Relaxed structures: HfZrN2

A uniaxial stress strained HfZrN2 along [110]. Positive strain is tensile. Indices refer to the conventional cell of the ordered crystal (P4/mmm). On the cubic axes of the simpler crystal in which Zr and Hf aren't told apart, [110] is of the type <100>. The atoms and the rest of the lattice relaxed, so that the only stress is the imposed one.

HfZrN2 (P4/mmm), -0.5% uniaxial strain along [110], relaxed in PBE (GPAW):
{"group": "Cmmm", "cell": {"a": 4.545, "b": 4.571, "c": 4.568}, "sites": [["Hf", "2c", 0, 0.5, 0.5], ["N", "2b", 0, 0.5, 0], ["N", "2d", 0, 0, 0.5], ["Zr", "2a", 0, 0, 0]]}

HfZrN2 (P4/mmm), -1% uniaxial strain along [110], relaxed in PBE (GPAW):
{"group": "Cmmm", "cell": {"a": 4.522, "b": 4.575, "c": 4.572}, "sites": [["Hf", "2c", 0, 0.5, 0.5], ["N", "2b", 0, 0.5, 0], ["N", "2d", 0, 0, 0.5], ["Zr", "2a", 0, 0, 0]]}

HfZrN2 (P4/mmm), -1.5% uniaxial strain along [110], relaxed in PBE (GPAW):
{"group": "Cmmm", "cell": {"a": 4.499, "b": 4.579, "c": 4.577}, "sites": [["Hf", "2c", 0, 0.5, 0.5], ["N", "2b", 0, 0.5, 0], ["N", "2d", 0, 0, 0.5], ["Zr", "2a", 0, 0, 0]]}

HfZrN2 (P4/mmm), -1.5% uniaxial strain along [110], other dimensions held, relaxed in PBE (GPAW):
{"group": "Cmmm", "cell": {"a": 4.499, "b": 4.568, "c": 4.563}, "sites": [["Hf", "2c", 0, 0.5, 0.5], ["N", "2b", 0, 0.5, 0], ["N", "2d", 0, 0, 0.5], ["Zr", "2a", 0, 0, 0]]}
